Relaxed structures: Na2Bi2O2SSe

A uniaxial stress strained Na2Bi2O2SSe along [001]. Positive strain is tensile. The atoms and the rest of the lattice relaxed, so that the only stress is the imposed one.

Na2Bi2O2SSe (P4mm), relaxed in r2SCAN (our DFT code):
{"group": "P4mm", "cell": {"a": 4.039, "c": 9.394}, "sites": [["Bi", "1a", 0, 0, 0.3606], ["Bi", "1b", 0.5, 0.5, 0.6157], ["Na", "2c", 0, 0.5, 0.9998], ["O", "2c", 0, 0.5, 0.4867], ["S", "1b", 0.5, 0.5, 0.1898], ["Se", "1a", 0, 0, 0.7906]]}

Na2Bi2O2SSe (P4mm), relaxed in PBEsol (our DFT code):
{"group": "P4mm", "cell": {"a": 4.021, "c": 9.315}, "sites": [["Bi", "1a", 0, 0, 0.3587], ["Bi", "1b", 0.5, 0.5, 0.6173], ["Na", "2c", 0, 0.5, 0.0001], ["O", "2c", 0, 0.5, 0.4866], ["S", "1b", 0.5, 0.5, 0.1929], ["Se", "1a", 0, 0, 0.7876]]}

Na2Bi2O2SSe (P4mm), relaxed in BLYP (VASP):
{"group": "P4mm", "cell": {"a": 4.138, "c": 9.688}, "sites": [["Bi", "1a", 0, 0, 0.3622], ["Bi", "1b", 0.5, 0.5, 0.6155], ["Na", "2c", 0, 0.5, 0.0001], ["O", "2c", 0, 0.5, 0.4868], ["S", "1b", 0.5, 0.5, 0.1839], ["Se", "1a", 0, 0, 0.7943]]}

Na2Bi2O2SSe (P4mm), relaxed in r2SCAN+D4 (our DFT code):
{"group": "P4mm", "cell": {"a": 4.026, "c": 9.353}, "sites": [["Bi", "1a", 0, 0, 0.3599], ["Bi", "1b", 0.5, 0.5, 0.6163], ["Na", "2c", 0, 0.5, 0.9999], ["O", "2c", 0, 0.5, 0.4866], ["S", "1b", 0.5, 0.5, 0.19], ["Se", "1a", 0, 0, 0.7906]]}

Na2Bi2O2SSe (P4mm), relaxed in OFR2 (VASP):
{"group": "P4mm", "cell": {"a": 4.02, "c": 9.296}, "sites": [["Bi", "1a", 0, 0, 0.3583], ["Bi", "1b", 0.5, 0.5, 0.6178], ["Na", "2c", 0, 0.5, 0.9996], ["O", "2c", 0, 0.5, 0.4868], ["S", "1b", 0.5, 0.5, 0.1915], ["Se", "1a", 0, 0, 0.7895]]}

Na2Bi2O2SSe (P4mm), relaxed in LDA (SIESTA):
{"group": "P4mm", "cell": {"a": 4.016, "c": 9.214}, "sites": [["Bi", "1a", 0, 0, 0.3549], ["Bi", "1b", 0.5, 0.5, 0.6197], ["Na", "2c", 0, 0.5, 0.0002], ["O", "2c", 0, 0.5, 0.4863], ["S", "1b", 0.5, 0.5, 0.1927], ["Se", "1a", 0, 0, 0.7897]]}

Na2Bi2O2SSe (P4mm), -1.5% uniaxial strain along [001], relaxed in r2SCAN (our DFT code):
{"group": "P4mm", "cell": {"a": 4.053, "c": 9.254}, "sites": [["Bi", "1a", 0, 0, 0.36], ["Bi", "1b", 0.5, 0.5, 0.6162], ["Na", "2c", 0, 0.5, 0.9999], ["O", "2c", 0, 0.5, 0.4866], ["S", "1b", 0.5, 0.5, 0.1903], ["Se", "1a", 0, 0, 0.7903]]}

Na2Bi2O2SSe (P4mm), -1.5% uniaxial strain along [001], relaxed in PBEsol (our DFT code):
{"group": "P4mm", "cell": {"a": 4.035, "c": 9.176}, "sites": [["Bi", "1a", 0, 0, 0.3581], ["Bi", "1b", 0.5, 0.5, 0.6178], ["Na", "2c", 0, 0.5, 0.0001], ["O", "2c", 0, 0.5, 0.4865], ["S", "1b", 0.5, 0.5, 0.1934], ["Se", "1a", 0, 0, 0.7872]]}

Na2Bi2O2SSe (P4mm), -1.5% uniaxial strain along [001], relaxed in BLYP (VASP):
{"group": "P4mm", "cell": {"a": 4.151, "c": 9.544}, "sites": [["Bi", "1a", 0, 0, 0.3616], ["Bi", "1b", 0.5, 0.5, 0.6159], ["Na", "2c", 0, 0.5, 0.0001], ["O", "2c", 0, 0.5, 0.4868], ["S", "1b", 0.5, 0.5, 0.1844], ["Se", "1a", 0, 0, 0.7941]]}

Na2Bi2O2SSe (P4mm), -1.5% uniaxial strain along [001], relaxed in r2SCAN+D4 (our DFT code):
{"group": "P4mm", "cell": {"a": 4.041, "c": 9.213}, "sites": [["Bi", "1a", 0, 0, 0.3592], ["Bi", "1b", 0.5, 0.5, 0.6168], ["Na", "2c", 0, 0.5, 0.9999], ["O", "2c", 0, 0.5, 0.4866], ["S", "1b", 0.5, 0.5, 0.1905], ["Se", "1a", 0, 0, 0.7903]]}

Na2Bi2O2SSe (P4mm), -1.5% uniaxial strain along [001], relaxed in OFR2 (VASP):
{"group": "P4mm", "cell": {"a": 4.034, "c": 9.157}, "sites": [["Bi", "1a", 0, 0, 0.3576], ["Bi", "1b", 0.5, 0.5, 0.6184], ["Na", "2c", 0, 0.5, 0.9996], ["O", "2c", 0, 0.5, 0.4868], ["S", "1b", 0.5, 0.5, 0.192], ["Se", "1a", 0, 0, 0.7891]]}

Na2Bi2O2SSe (P4mm), -1.5% uniaxial strain along [001], relaxed in LDA (SIESTA):
{"group": "P4mm", "cell": {"a": 4.032, "c": 9.076}, "sites": [["Bi", "1a", 0, 0, 0.3542], ["Bi", "1b", 0.5, 0.5, 0.6202], ["Na", "2c", 0, 0.5, 0.0003], ["O", "2c", 0, 0.5, 0.4862], ["S", "1b", 0.5, 0.5, 0.1933], ["Se", "1a", 0, 0, 0.7892]]}

Na2Bi2O2SSe (P4mm), -0.75% uniaxial strain along [001], relaxed in r2SCAN (our DFT code):
{"group": "P4mm", "cell": {"a": 4.046, "c": 9.324}, "sites": [["Bi", "1a", 0, 0, 0.3603], ["Bi", "1b", 0.5, 0.5, 0.616], ["Na", "2c", 0, 0.5, 0.9999], ["O", "2c", 0, 0.5, 0.4867], ["S", "1b", 0.5, 0.5, 0.19], ["Se", "1a", 0, 0, 0.7905]]}

Na2Bi2O2SSe (P4mm), -0.75% uniaxial strain along [001], relaxed in PBEsol (our DFT code):
{"group": "P4mm", "cell": {"a": 4.028, "c": 9.246}, "sites": [["Bi", "1a", 0, 0, 0.3584], ["Bi", "1b", 0.5, 0.5, 0.6175], ["Na", "2c", 0, 0.5, 0.0001], ["O", "2c", 0, 0.5, 0.4866], ["S", "1b", 0.5, 0.5, 0.1932], ["Se", "1a", 0, 0, 0.7874]]}

Na2Bi2O2SSe (P4mm), -0.75% uniaxial strain along [001], relaxed in BLYP (VASP):
{"group": "P4mm", "cell": {"a": 4.144, "c": 9.616}, "sites": [["Bi", "1a", 0, 0, 0.3619], ["Bi", "1b", 0.5, 0.5, 0.6157], ["Na", "2c", 0, 0.5, 0.0001], ["O", "2c", 0, 0.5, 0.4868], ["S", "1b", 0.5, 0.5, 0.1842], ["Se", "1a", 0, 0, 0.7942]]}

Na2Bi2O2SSe (P4mm), -0.75% uniaxial strain along [001], relaxed in r2SCAN+D4 (our DFT code):
{"group": "P4mm", "cell": {"a": 4.033, "c": 9.283}, "sites": [["Bi", "1a", 0, 0, 0.3595], ["Bi", "1b", 0.5, 0.5, 0.6166], ["Na", "2c", 0, 0.5, 0.9999], ["O", "2c", 0, 0.5, 0.4866], ["S", "1b", 0.5, 0.5, 0.1902], ["Se", "1a", 0, 0, 0.7905]]}

Na2Bi2O2SSe (P4mm), -0.75% uniaxial strain along [001], relaxed in OFR2 (VASP):
{"group": "P4mm", "cell": {"a": 4.027, "c": 9.226}, "sites": [["Bi", "1a", 0, 0, 0.3579], ["Bi", "1b", 0.5, 0.5, 0.6181], ["Na", "2c", 0, 0.5, 0.9996], ["O", "2c", 0, 0.5, 0.4868], ["S", "1b", 0.5, 0.5, 0.1917], ["Se", "1a", 0, 0, 0.7893]]}

Na2Bi2O2SSe (P4mm), -0.75% uniaxial strain along [001], relaxed in LDA (SIESTA):
{"group": "P4mm", "cell": {"a": 4.024, "c": 9.145}, "sites": [["Bi", "1a", 0, 0, 0.3545], ["Bi", "1b", 0.5, 0.5, 0.6199], ["Na", "2c", 0, 0.5, 0.0002], ["O", "2c", 0, 0.5, 0.4862], ["S", "1b", 0.5, 0.5, 0.193], ["Se", "1a", 0, 0, 0.7894]]}

Na2Bi2O2SSe (P4mm), +0.75% uniaxial strain along [001], relaxed in r2SCAN (our DFT code):
{"group": "P4mm", "cell": {"a": 4.032, "c": 9.465}, "sites": [["Bi", "1a", 0, 0, 0.361], ["Bi", "1b", 0.5, 0.5, 0.6155], ["Na", "2c", 0, 0.5, 0.9998], ["O", "2c", 0, 0.5, 0.4867], ["S", "1b", 0.5, 0.5, 0.1895], ["Se", "1a", 0, 0, 0.7908]]}

Na2Bi2O2SSe (P4mm), +0.75% uniaxial strain along [001], relaxed in PBEsol (our DFT code):
{"group": "P4mm", "cell": {"a": 4.014, "c": 9.385}, "sites": [["Bi", "1a", 0, 0, 0.3591], ["Bi", "1b", 0.5, 0.5, 0.617], ["Na", "2c", 0, 0.5, 0.0001], ["O", "2c", 0, 0.5, 0.4866], ["S", "1b", 0.5, 0.5, 0.1926], ["Se", "1a", 0, 0, 0.7878]]}

Na2Bi2O2SSe (P4mm), +0.75% uniaxial strain along [001], relaxed in BLYP (VASP):
{"group": "P4mm", "cell": {"a": 4.132, "c": 9.762}, "sites": [["Bi", "1a", 0, 0, 0.3626], ["Bi", "1b", 0.5, 0.5, 0.6152], ["Na", "2c", 0, 0.5, 0.0001], ["O", "2c", 0, 0.5, 0.4869], ["S", "1b", 0.5, 0.5, 0.1837], ["Se", "1a", 0, 0, 0.7944]]}

Na2Bi2O2SSe (P4mm), +0.75% uniaxial strain along [001], relaxed in r2SCAN+D4 (our DFT code):
{"group": "P4mm", "cell": {"a": 4.02, "c": 9.423}, "sites": [["Bi", "1a", 0, 0, 0.3602], ["Bi", "1b", 0.5, 0.5, 0.6161], ["Na", "2c", 0, 0.5, 0.9998], ["O", "2c", 0, 0.5, 0.4867], ["S", "1b", 0.5, 0.5, 0.1897], ["Se", "1a", 0, 0, 0.7908]]}

Na2Bi2O2SSe (P4mm), +0.75% uniaxial strain along [001], relaxed in OFR2 (VASP):
{"group": "P4mm", "cell": {"a": 4.013, "c": 9.366}, "sites": [["Bi", "1a", 0, 0, 0.3587], ["Bi", "1b", 0.5, 0.5, 0.6177], ["Na", "2c", 0, 0.5, 0.9993], ["O", "2c", 0, 0.5, 0.487], ["S", "1b", 0.5, 0.5, 0.1912], ["Se", "1a", 0, 0, 0.7896]]}

Na2Bi2O2SSe (P4mm), +0.75% uniaxial strain along [001], relaxed in LDA (SIESTA):
{"group": "P4mm", "cell": {"a": 4.009, "c": 9.283}, "sites": [["Bi", "1a", 0, 0, 0.3552], ["Bi", "1b", 0.5, 0.5, 0.6194], ["Na", "2c", 0, 0.5, 0.0002], ["O", "2c", 0, 0.5, 0.4863], ["S", "1b", 0.5, 0.5, 0.1924], ["Se", "1a", 0, 0, 0.7899]]}

Na2Bi2O2SSe (P4mm), +1.5% uniaxial strain along [001], relaxed in r2SCAN (our DFT code):
{"group": "P4mm", "cell": {"a": 4.025, "c": 9.536}, "sites": [["Bi", "1a", 0, 0, 0.3613], ["Bi", "1b", 0.5, 0.5, 0.6152], ["Na", "2c", 0, 0.5, 0.9998], ["O", "2c", 0, 0.5, 0.4867], ["S", "1b", 0.5, 0.5, 0.1893], ["Se", "1a", 0, 0, 0.7909]]}

Na2Bi2O2SSe (P4mm), +1.5% uniaxial strain along [001], relaxed in PBEsol (our DFT code):
{"group": "P4mm", "cell": {"a": 4.007, "c": 9.455}, "sites": [["Bi", "1a", 0, 0, 0.3594], ["Bi", "1b", 0.5, 0.5, 0.6167], ["Na", "2c", 0, 0.5, 0.0001], ["O", "2c", 0, 0.5, 0.4866], ["S", "1b", 0.5, 0.5, 0.1923], ["Se", "1a", 0, 0, 0.788]]}

Na2Bi2O2SSe (P4mm), +1.5% uniaxial strain along [001], relaxed in BLYP (VASP):
{"group": "P4mm", "cell": {"a": 4.126, "c": 9.834}, "sites": [["Bi", "1a", 0, 0, 0.363], ["Bi", "1b", 0.5, 0.5, 0.615], ["Na", "2c", 0, 0.5, 0.0001], ["O", "2c", 0, 0.5, 0.4869], ["S", "1b", 0.5, 0.5, 0.1834], ["Se", "1a", 0, 0, 0.7944]]}

Na2Bi2O2SSe (P4mm), +1.5% uniaxial strain along [001], relaxed in r2SCAN+D4 (our DFT code):
{"group": "P4mm", "cell": {"a": 4.013, "c": 9.493}, "sites": [["Bi", "1a", 0, 0, 0.3606], ["Bi", "1b", 0.5, 0.5, 0.6158], ["Na", "2c", 0, 0.5, 0.9998], ["O", "2c", 0, 0.5, 0.4867], ["S", "1b", 0.5, 0.5, 0.1895], ["Se", "1a", 0, 0, 0.7909]]}

Na2Bi2O2SSe (P4mm), +1.5% uniaxial strain along [001], relaxed in OFR2 (VASP):
{"group": "P4mm", "cell": {"a": 4.006, "c": 9.435}, "sites": [["Bi", "1a", 0, 0, 0.3591], ["Bi", "1b", 0.5, 0.5, 0.6174], ["Na", "2c", 0, 0.5, 0.9994], ["O", "2c", 0, 0.5, 0.487], ["S", "1b", 0.5, 0.5, 0.1908], ["Se", "1a", 0, 0, 0.7898]]}

Na2Bi2O2SSe (P4mm), +1.5% uniaxial strain along [001], relaxed in LDA (SIESTA):
{"group": "P4mm", "cell": {"a": 4.003, "c": 9.352}, "sites": [["Bi", "1a", 0, 0, 0.3556], ["Bi", "1b", 0.5, 0.5, 0.6191], ["Na", "2c", 0, 0.5, 0.0001], ["O", "2c", 0, 0.5, 0.4863], ["S", "1b", 0.5, 0.5, 0.1921], ["Se", "1a", 0, 0, 0.7901]]}

Na2Bi2O2SSe (P4mm), +1.5% uniaxial strain along [001], other dimensions held, relaxed in r2SCAN (our DFT code):
{"group": "P4mm", "cell": {"a": 4.039, "c": 9.536}, "sites": [["Bi", "1a", 0, 0, 0.3619], ["Bi", "1b", 0.5, 0.5, 0.6148], ["Na", "2c", 0, 0.5, 0.9998], ["O", "2c", 0, 0.5, 0.4868], ["S", "1b", 0.5, 0.5, 0.1892], ["Se", "1a", 0, 0, 0.7908]]}

Na2Bi2O2SSe (P4mm), +1.5% uniaxial strain along [001], other dimensions held, relaxed in PBEsol (our DFT code):
{"group": "P4mm", "cell": {"a": 4.021, "c": 9.455}, "sites": [["Bi", "1a", 0, 0, 0.36], ["Bi", "1b", 0.5, 0.5, 0.6163], ["Na", "2c", 0, 0.5, 0.0001], ["O", "2c", 0, 0.5, 0.4866], ["S", "1b", 0.5, 0.5, 0.1923], ["Se", "1a", 0, 0, 0.7878]]}

Na2Bi2O2SSe (P4mm), +1.5% uniaxial strain along [001], other dimensions held, relaxed in BLYP (VASP):
{"group": "P4mm", "cell": {"a": 4.138, "c": 9.834}, "sites": [["Bi", "1a", 0, 0, 0.3635], ["Bi", "1b", 0.5, 0.5, 0.6146], ["Na", "2c", 0, 0.5, 0.0002], ["O", "2c", 0, 0.5, 0.4869], ["S", "1b", 0.5, 0.5, 0.1832], ["Se", "1a", 0, 0, 0.7944]]}

Na2Bi2O2SSe (P4mm), +1.5% uniaxial strain along [001], other dimensions held, relaxed in r2SCAN+D4 (our DFT code):
{"group": "P4mm", "cell": {"a": 4.027, "c": 9.493}, "sites": [["Bi", "1a", 0, 0, 0.3611], ["Bi", "1b", 0.5, 0.5, 0.6154], ["Na", "2c", 0, 0.5, 0.9998], ["O", "2c", 0, 0.5, 0.4867], ["S", "1b", 0.5, 0.5, 0.1894], ["Se", "1a", 0, 0, 0.7908]]}

Na2Bi2O2SSe (P4mm), +1.5% uniaxial strain along [001], other dimensions held, relaxed in OFR2 (VASP):
{"group": "P4mm", "cell": {"a": 4.02, "c": 9.435}, "sites": [["Bi", "1a", 0, 0, 0.3596], ["Bi", "1b", 0.5, 0.5, 0.6169], ["Na", "2c", 0, 0.5, 0.9995], ["O", "2c", 0, 0.5, 0.4869], ["S", "1b", 0.5, 0.5, 0.1908], ["Se", "1a", 0, 0, 0.7897]]}

Na2Bi2O2SSe (P4mm), +1.5% uniaxial strain along [001], other dimensions held, relaxed in LDA (SIESTA):
{"group": "P4mm", "cell": {"a": 4.017, "c": 9.352}, "sites": [["Bi", "1a", 0, 0, 0.3562], ["Bi", "1b", 0.5, 0.5, 0.6187], ["Na", "2c", 0, 0.5, 0.0001], ["O", "2c", 0, 0.5, 0.4864], ["S", "1b", 0.5, 0.5, 0.1921], ["Se", "1a", 0, 0, 0.7899]]}
